Relaxed structures: LaCo3Ga2

In LaCo3Ga2, one Ga atom in 12 was replaced by Zn or In. All runs used one cell of 36 atoms, in which the atoms and the lattice relaxed.

LaCo3Ga2 (P6/mmm), spin-polarized, relaxed in r2SCAN:
{"group": "P6/mmm", "cell": {"a": 8.978, "c": 4.009}, "sites": [["Co", "3f", 0, 0.5, 0], ["Co", "6l", 0.1803, 0.3607, 0], ["Ga", "6k", 0, 0.3064, 0.5], ["La", "1a", 0, 0, 0], ["La", "2d", "1/3", "2/3", 0.5]]}

LaCo3Ga2 (P6/mmm), spin-polarized, relaxed in PBEsol:
{"group": "P6/mmm", "cell": {"a": 9.02, "c": 3.797}, "sites": [["Co", "3f", 0, 0.5, 0], ["Co", "6l", 0.18, 0.36, 0], ["Ga", "6k", 0, 0.3171, 0.5], ["La", "1a", 0, 0, 0], ["La", "2d", "1/3", "2/3", 0.5]]}

LaCo3Ga2 (P6/mmm), spin-polarized, relaxed in HSE06 (doubtful):
{"group": "P6/mmm", "cell": {"a": 9.08, "c": 4.169}, "sites": [["Co", "3f", 0, 0.5, 0], ["Co", "6l", 0.1803, 0.3607, 0], ["Ga", "6k", 0, 0.3075, 0.5], ["La", "1a", 0, 0, 0], ["La", "2d", "1/3", "2/3", 0.5]]}

Zn substituting for Ga in LaCo3Ga2 (P6/mmm), 1 in 12, spin-polarized, relaxed in r2SCAN:
{"group": "Amm2", "cell": {"a": 8.099, "b": 15.503, "c": 8.948}, "sites": [["Co", "4c", 0.2487, 0, 0.499], ["Co", "8f", 0.2486, 0.0909, 0.2719], ["Co", "8f", 0.25, 0.2499, 0.2501], ["Co", "8f", 0.2502, 0.1813, 0.9993], ["Co", "8f", 0.2502, 0.09, 0.729], ["Ga", "2a", 0, 0, 0.3069], ["Ga", "2a", 0, 0, 0.6947], ["Ga", "2b", 0.5, 0, 0.6932], ["Ga", "4d", 0, 0.1529, 0.847], ["Ga", "4d", 0, 0.1538, 0.1524], ["Ga", "4e", 0.5, 0.1527, 0.1536], ["Ga", "4e", 0.5, 0.1534, 0.8468], ["La", "4c", 0.2506, 0, 0.0008], ["La", "4d", 0, 0.1665, 0.5001], ["La", "4e", 0.5, 0.1655, 0.4993], ["Zn", "2b", 0.5, 0, 0.3058]]}

Zn substituting for Ga in LaCo3Ga2 (P6/mmm), 1 in 12, spin-polarized, relaxed in PBEsol:
{"group": "Amm2", "cell": {"a": 7.619, "b": 15.596, "c": 8.997}, "sites": [["Co", "4c", 0.2473, 0, 0.4992], ["Co", "8f", 0.2475, 0.0905, 0.2708], ["Co", "8f", 0.2503, 0.0897, 0.7305], ["Co", "8f", 0.2504, 0.1803, 0.9999], ["Co", "8f", 0.2505, 0.2497, 0.7495], ["Ga", "2a", 0, 0, 0.3165], ["Ga", "2a", 0, 0, 0.6845], ["Ga", "2b", 0.5, 0, 0.6827], ["Ga", "4d", 0, 0.1583, 0.8416], ["Ga", "4d", 0, 0.1591, 0.1579], ["Ga", "4e", 0.5, 0.1576, 0.1589], ["Ga", "4e", 0.5, 0.1585, 0.8413], ["La", "4c", 0.2507, 0, 0.0018], ["La", "4d", 0, 0.1665, 0.4998], ["La", "4e", 0.5, 0.1658, 0.4991], ["Zn", "2b", 0.5, 0, 0.3143]]}

In substituting for Ga in LaCo3Ga2 (P6/mmm), 1 in 12, spin-polarized, relaxed in r2SCAN:
{"group": "Amm2", "cell": {"a": 8.092, "b": 15.682, "c": 8.965}, "sites": [["Co", "4c", 0.2433, 0, 0.5024], ["Co", "8f", 0.242, 0.0948, 0.2705], ["Co", "8f", 0.2499, 0.0898, 0.7298], ["Co", "8f", 0.25, 0.1807, 0.9985], ["Co", "8f", 0.25, 0.2492, 0.7506], ["Ga", "2a", 0, 0, 0.3059], ["Ga", "2a", 0, 0, 0.6948], ["Ga", "2b", 0.5, 0, 0.6903], ["Ga", "4d", 0, 0.1532, 0.8458], ["Ga", "4d", 0, 0.1551, 0.1504], ["Ga", "4e", 0.5, 0.1515, 0.8481], ["Ga", "4e", 0.5, 0.1548, 0.1531], ["In", "2b", 0.5, 0, 0.3098], ["La", "4c", 0.2485, 0, 0.9988], ["La", "4d", 0, 0.1662, 0.499], ["La", "4e", 0.5, 0.1698, 0.5032]]}

In substituting for Ga in LaCo3Ga2 (P6/mmm), 1 in 12, spin-polarized, relaxed in PBEsol:
{"group": "Amm2", "cell": {"a": 7.643, "b": 15.732, "c": 9.02}, "sites": [["Co", "4c", 0.2396, 0, 0.5038], ["Co", "8f", 0.24, 0.095, 0.2695], ["Co", "8f", 0.2503, 0.0896, 0.7311], ["Co", "8f", 0.2511, 0.1805, 0.9989], ["Co", "8f", 0.2512, 0.2487, 0.7495], ["Ga", "2a", 0, 0, 0.3155], ["Ga", "2a", 0, 0, 0.6882], ["Ga", "2b", 0.5, 0, 0.6797], ["Ga", "4d", 0, 0.159, 0.8412], ["Ga", "4d", 0, 0.1626, 0.1543], ["Ga", "4e", 0.5, 0.1568, 0.8425], ["Ga", "4e", 0.5, 0.1588, 0.1593], ["In", "2b", 0.5, 0, 0.3165], ["La", "4c", 0.2474, 0, 0.9995], ["La", "4d", 0, 0.1649, 0.4987], ["La", "4e", 0.5, 0.1696, 0.5028]]}
